Relaxed structures: Mn3Ge

A uniaxial stress strained Mn3Ge along [001]. Positive strain is tensile. The atoms and the rest of the lattice relaxed, so that the only stress is the imposed one.

Mn3Ge (Pm-3n), -2% uniaxial strain along [001], spin-polarized, relaxed in PBEsol (VASP):
{"group": "P4_2/mmc", "cell": {"a": 4.5, "c": 4.381}, "sites": [["Ge", "2c", 0, 0.5, 0], ["Mn", "2e", 0, 0, 0.25], ["Mn", "4k", 0.2516, 0.5, 0.5]]}

Mn3Ge (Pm-3n), -1% uniaxial strain along [001], spin-polarized, relaxed in PBEsol (VASP):
{"group": "P4_2/mmc", "cell": {"a": 4.485, "c": 4.426}, "sites": [["Ge", "2c", 0, 0.5, 0], ["Mn", "2e", 0, 0, 0.25], ["Mn", "4k", 0.2508, 0.5, 0.5]]}

Mn3Ge (Pm-3n), +1% uniaxial strain along [001], spin-polarized, relaxed in PBEsol (VASP):
{"group": "P4_2/mmc", "cell": {"a": 4.456, "c": 4.515}, "sites": [["Ge", "2c", 0, 0.5, 0], ["Mn", "2e", 0, 0, 0.25], ["Mn", "4k", 0.2493, 0.5, 0.5]]}

Mn3Ge (Pm-3n), +2% uniaxial strain along [001], spin-polarized, relaxed in PBEsol (VASP):
{"group": "P4_2/mmc", "cell": {"a": 4.444, "c": 4.56}, "sites": [["Ge", "2c", 0, 0.5, 0], ["Mn", "2e", 0, 0, 0.25], ["Mn", "4k", 0.2487, 0.5, 0.5]]}

Mn3Ge (Pm-3n), +2% uniaxial strain along [001], other dimensions held, spin-polarized, relaxed in PBEsol (VASP):
{"group": "P4_2/mmc", "cell": {"a": 4.47, "c": 4.56}, "sites": [["Ge", "2c", 0, 0.5, 0], ["Mn", "2e", 0, 0, 0.25], ["Mn", "4k", 0.2489, 0.5, 0.5]]}
